Relaxed structures: ZnN2H4Te

One point defect at a time was put into ZnN2H4Te: H vacancy (site 1 of 4); Te-on-Zn antisite; Te vacancy. The perfect cell has 32 atoms. Its lattice was held, and the atoms relaxed.

ZnN2H4Te (P21), relaxed in r2SCAN+D3(BJ)-ATM:
{"group": "P2_1", "cell": {"a": 4.192, "b": 6.868, "c": 7.258, "beta": 99.35}, "sites": [["H", "2a", 0.0765, 0.899, 0.8787], ["H", "2a", 0.1969, 0.233, 0.199], ["H", "2a", 0.2874, 0.4337, 0.9319], ["H", "2a", 0.3991, 0.5985, 0.0915], ["N", "2a", 0.1599, 0.3793, 0.1828], ["N", "2a", 0.3862, 0.4519, 0.069], ["Te", "2a", 0.2174, 0.8744, 0.3705], ["Zn", "2a", 0.2302, 0.501, 0.4492]]}

A neutral H vacancy (site 1 of 4) in ZnN2H4Te (P21), 32-atom cell, spin-polarized, relaxed in HSE06:
31
Lattice="2.9866 0 7.4951 -4.2217 6.9842 0.0588 -4.2217 -6.9842 0.0588" pbc="T T T"
H -5.289 -4.135 0.404
H -5.066 3.092 0.467
N -2.857 -0.379 0.628
N -7.099 -0.323 0.733
H -2.774 0.625 0.765
H -7.064 0.682 0.887
H -4.823 -0.706 1.126
H -0.615 -0.714 1.09
N -3.883 -0.839 1.511
N -3.897 6.161 1.539
H -3.755 -1.84 1.651
H -3.734 5.166 1.682
Te -3.848 2.61 2.848
Te -3.828 -4.365 2.872
Zn -3.834 0.021 3.44
Zn 0.354 0.036 3.414
Zn -1.704 -3.453 4.134
Zn -1.705 3.518 4.103
Te -5.94 -0.872 4.743
Te -1.726 -0.876 4.737
H -1.559 -5.374 5.864
N -1.572 -4.37 6.042
N -1.773 2.756 5.996
H -1.407 1.848 6.266
H -0.669 -4.121 6.441
H -2.954 -3.151 6.765
N -2.646 -4.101 6.941
H -2.529 4.345 6.86
N -2.366 3.354 7.016
H -0.171 -0.516 7.158
H -4.386 -0.47 7.257

A neutral H vacancy (site 1 of 4) in ZnN2H4Te (P21), 32-atom cell, spin-polarized, relaxed in PBEsol:
31
Lattice="2.9435 0 7.2436 -4.1251 6.8364 0.0426 -4.1251 -6.8364 0.0426" pbc="T T T"
H -5.243 -4.067 0.488
N -2.705 -0.374 0.527
H -5.112 3.066 0.54
N -6.84 -0.289 0.644
H -2.617 0.646 0.665
H -6.825 0.729 0.816
H -4.716 -0.685 0.98
H -0.592 -0.698 0.964
N -3.764 -0.829 1.386
N -3.768 6.03 1.429
H -3.647 -1.847 1.535
H -3.602 5.019 1.575
Te -3.688 -4.245 2.726
Te -3.723 2.579 2.674
Zn -3.739 0.022 3.271
Zn 0.347 0.038 3.284
Zn -1.609 -3.368 4.036
Zn -1.63 3.448 3.984
Te -5.793 -0.829 4.616
Te -1.691 -0.824 4.635
H -1.422 -5.32 5.689
N -1.768 2.704 5.826
N -1.496 -4.306 5.892
H -1.403 1.788 6.123
H -0.612 -4.016 6.348
H -3.033 -3.201 6.523
H -2.589 4.311 6.627
N -2.629 -4.118 6.752
H -0.06 -0.493 6.784
N -2.444 3.303 6.807
H -4.149 -0.425 6.893

A neutral H vacancy (site 1 of 4) in ZnN2H4Te (P21), 32-atom cell, spin-polarized, relaxed in r2SCAN:
31
Lattice="3.0486 0 7.2714 -4.2108 6.9294 0.0177 -4.2108 -6.9294 0.0177" pbc="T T T"
H -5.493 -4.144 0.426
N -2.734 -0.416 0.497
H -5.257 3.151 0.542
N -6.925 -0.292 0.575
H -2.629 0.589 0.634
H -6.928 0.717 0.724
H -4.737 -0.681 0.947
H -0.492 -0.71 0.922
N -3.811 -0.841 1.364
N -3.781 6.119 1.38
H -3.716 -1.848 1.501
H -3.612 5.122 1.513
Te -3.765 -4.324 2.731
Te -3.768 2.592 2.713
Zn -3.778 0.014 3.268
Zn 0.396 0.031 3.285
Zn -1.648 -3.428 4.002
Zn -1.649 3.492 3.992
Te -5.889 -0.853 4.548
Te -1.689 -0.865 4.581
H -1.46 -5.353 5.722
N -1.567 -4.351 5.894
N -1.744 2.783 5.885
H -1.3 1.934 6.231
H -0.725 -4.035 6.379
H -3.135 -3.281 6.492
N -2.74 -4.19 6.721
H -2.674 4.342 6.656
H 0.01 -0.526 6.798
N -2.467 3.363 6.846
H -4.11 -0.447 6.865

A neutral H vacancy (site 1 of 4) in ZnN2H4Te (P21), 32-atom cell, spin-polarized, relaxed in r2SCAN+D3(BJ)-ATM:
31
Lattice="3.0386 0 7.1502 -4.1924 6.8678 0.0151 -4.1924 -6.8678 0.0151" pbc="T T T"
H -5.536 -4.09 0.456
N -2.685 -0.419 0.462
N -6.844 -0.282 0.53
H -2.567 0.582 0.62
H -5.328 3.15 0.588
H -6.854 0.726 0.686
H -0.452 -0.713 0.837
H -4.697 -0.674 0.878
N -3.778 -0.844 1.307
N -3.732 6.056 1.312
H -3.692 -1.852 1.439
H -3.56 5.058 1.439
Te -3.74 2.572 2.646
Te -3.739 -4.28 2.662
Zn -3.761 0.005 3.204
Zn 0.399 0.021 3.213
Zn -1.627 -3.4 3.945
Zn -1.631 3.448 3.943
Te -5.861 -0.843 4.493
Te -1.676 -0.848 4.525
H -1.463 -5.322 5.665
N -1.575 -4.319 5.831
N -1.751 2.757 5.838
H -1.277 1.943 6.225
H -0.747 -4.003 6.338
H -3.169 -3.256 6.37
H -2.754 4.301 6.544
N -2.77 -4.156 6.625
H 0.056 -0.501 6.638
H -4.02 -0.431 6.694
N -2.528 3.332 6.759
